Relaxed structures: GdTaO4

In GdTaO4, one Ta atom in 4 was replaced by La, Pt or Au. All runs used one cell of 24 atoms, in which the atoms and the lattice relaxed.

La substituting for Ta in GdTaO4 (C2/c), 1 in 4, spin-polarized, relaxed in PBEsol:
24
Lattice="0.111 -5.5357 3.7718 0.111 5.5357 3.7718 -7.3773 0 0.2515" pbc="T T T"
O -2.602 -0.387 0.696
La -4.583 1.281 1.1
O -6.564 -0.387 1.505
O -1.283 3.263 2.619
O -4.739 -2.611 2.826
Gd -2.56 -1.382 2.924
O -4.422 -0.035 3.028
O -1.219 0.503 3.029
O -0.395 -2.273 3.101
Ta -6.099 -1.295 3.117
O -4.316 2.925 3.146
O -6.706 2.382 4.586
Gd -0.783 -4.128 4.746
O -2.633 -2.837 4.72
O -6.37 -0.228 4.681
Ta -0.783 1.247 4.746
Gd -4.472 1.319 4.872
O -6.311 -2.837 5.024
O -2.574 -0.228 5.063
O -2.239 2.382 5.158
O -0.348 0.503 6.463
Ta -2.845 -1.295 6.626
O -4.522 -0.035 6.715
Gd -6.385 -1.382 6.82

La substituting for Ta in GdTaO4 (C2/c), 1 in 4, spin-polarized, relaxed in r2SCAN:
24
Lattice="0.1083 -5.5943 3.7925 0.1083 5.5943 3.7925 -7.4382 0 0.26" pbc="T T T"
O -2.617 -0.404 0.693
Gd -0.903 1.388 0.981
La -4.622 1.307 1.111
O -6.627 -0.404 1.528
O -1.351 3.3 2.614
O -4.778 -2.613 2.844
Gd -2.574 -1.393 2.946
O -4.454 -0.021 3.033
O -0.346 -2.295 3.14
Ta -6.125 -1.287 3.138
O -1.237 0.506 3.064
O -4.358 2.981 3.17
O -6.79 2.387 4.594
O -2.639 -2.879 4.746
O -6.392 -0.243 4.706
Ta -0.794 1.262 4.773
Gd -4.513 1.336 4.903
O -6.388 -2.879 5.06
O -2.635 -0.243 5.1
O -2.237 2.387 5.212
O -0.352 0.506 6.482
Ta -2.902 -1.287 6.669
O -4.573 -0.021 6.774
Gd -6.453 -1.393 6.86

Pt substituting for Ta in GdTaO4 (C2/c), 1 in 4, spin-polarized, relaxed in PBEsol:
24
Lattice="0.2533 -5.4717 3.9238 0.2533 5.4717 3.9238 -6.9318 0 -0.0317" pbc="T T T"
O -2.574 -0.348 0.829
Pt -4.269 0.909 0.961
O -5.964 -0.348 1.093
O -4.518 -2.257 2.549
O -1.042 3.181 2.555
Ta -5.88 -1.054 2.949
O -4.159 0.403 2.859
Gd -5.848 3.987 2.875
Gd -2.436 -1.484 2.971
O -0.691 0.333 3.08
O -0.311 -2.291 3.323
O -3.767 3.214 3.297
O -6.138 2.311 4.522
O -2.674 -3.21 4.566
O -5.718 -0.337 4.755
Gd -0.55 -4.03 4.901
Ta -0.55 1.066 4.901
Gd -4.016 1.509 4.885
O -2.314 -0.337 5.014
O -5.358 -3.21 5.204
O -1.894 2.311 5.248
O -0.409 0.333 6.722
Ta -2.152 -1.054 6.821
O -3.873 0.403 6.911

Pt substituting for Ta in GdTaO4 (C2/c), 1 in 4, spin-polarized, relaxed in r2SCAN:
24
Lattice="0.2591 -5.51 3.9341 0.2591 5.51 3.9341 -6.9767 0 -0.0392" pbc="T T T"
O -2.582 -0.352 0.819
Pt -4.296 0.922 0.959
O -6.009 -0.352 1.099
O -4.551 -2.262 2.551
O -1.05 3.216 2.566
Ta -5.916 -1.068 2.947
O -4.172 0.404 2.852
Gd -5.882 4.02 2.878
Gd -2.45 -1.49 2.975
O -0.697 0.343 3.099
O -0.305 -2.294 3.325
O -3.781 3.248 3.301
O -6.176 2.314 4.53
O -2.69 -3.241 4.574
O -5.746 -0.349 4.748
Gd -0.548 -4.059 4.913
Ta -0.548 1.081 4.913
Gd -4.037 1.517 4.893
O -2.327 -0.349 5.038
O -5.383 -3.241 5.212
O -1.897 2.314 5.256
O -0.4 0.343 6.727
Ta -2.157 -1.068 6.839
O -3.901 0.404 6.934

Au substituting for Ta in GdTaO4 (C2/c), 1 in 4, spin-polarized, relaxed in PBEsol:
24
Lattice="0.2621 -5.4626 3.953 0.2621 5.4626 3.953 -6.9321 0 -0.0477" pbc="T T T"
O -2.591 -0.369 0.83
Au -4.267 0.877 0.958
O -5.943 -0.369 1.087
O -4.515 -2.246 2.568
O -1.031 3.178 2.568
O -4.177 0.424 2.919
Gd -5.835 3.964 2.869
Gd -2.437 -1.499 3.001
Ta -5.875 -1.046 2.978
O -0.669 0.337 3.104
O -0.308 -2.284 3.35
O -3.757 3.216 3.302
O -6.132 2.316 4.548
O -2.626 -3.208 4.591
O -5.716 -0.343 4.786
Gd -0.539 -4.024 4.935
Ta -0.539 1.065 4.935
Gd -4.005 1.53 4.911
O -2.294 -0.343 5.037
O -5.384 -3.208 5.232
O -1.877 2.316 5.275
Ta -2.135 -1.046 6.845
O -0.408 0.337 6.767
O -3.832 0.424 6.904

Au substituting for Ta in GdTaO4 (C2/c), 1 in 4, spin-polarized, relaxed in r2SCAN:
24
Lattice="0.2684 -5.4992 3.9666 0.2684 5.4992 3.9666 -6.9736 0 -0.056" pbc="T T T"
O -2.601 -0.374 0.821
Au -4.291 0.88 0.957
O -5.982 -0.374 1.092
O -4.545 -2.248 2.573
O -1.041 3.213 2.578
O -4.185 0.427 2.917
Gd -5.866 3.998 2.874
Gd -2.448 -1.502 3.006
Ta -5.907 -1.057 2.979
O -0.671 0.347 3.123
O -3.77 3.251 3.307
O -0.3 -2.286 3.358
O -2.644 -3.242 4.604
O -6.168 2.319 4.558
O -5.745 -0.355 4.785
Gd -4.023 1.538 4.923
Gd -0.536 -4.052 4.951
Ta -0.536 1.078 4.951
O -2.301 -0.355 5.062
O -5.402 -3.242 5.243
O -1.878 2.319 5.289
O -0.402 0.347 6.779
Ta -2.139 -1.057 6.867
O -3.861 0.427 6.929
